Relaxed structures: LaNbO4

Films of LaNbO4 with (001) faces were cut to different thicknesses. Each has the bulk's composition, and bare surfaces. The in-plane lattice was held at the bulk's, and all atoms relaxed.

The (001) surface of LaNbO4 (I41/a), 5.8 Å film, relaxed in PBEsol (VASP):
12
Lattice="5.3679 0 0 0 5.3679 0 0 0 17.8807" pbc="T T F"
O 4.276 1.007 6.646
O 1.092 4.36 6.646
La 2.684 2.684 7.492
Nb 0 0 7.702
O 1.158 1.314 8.527
O 4.21 4.054 8.527
O 3.841 1.314 9.354
O 1.526 4.054 9.354
Nb 2.684 0 10.179
La 0 2.684 10.389
O 1.592 1.007 11.235
O 3.776 4.36 11.235
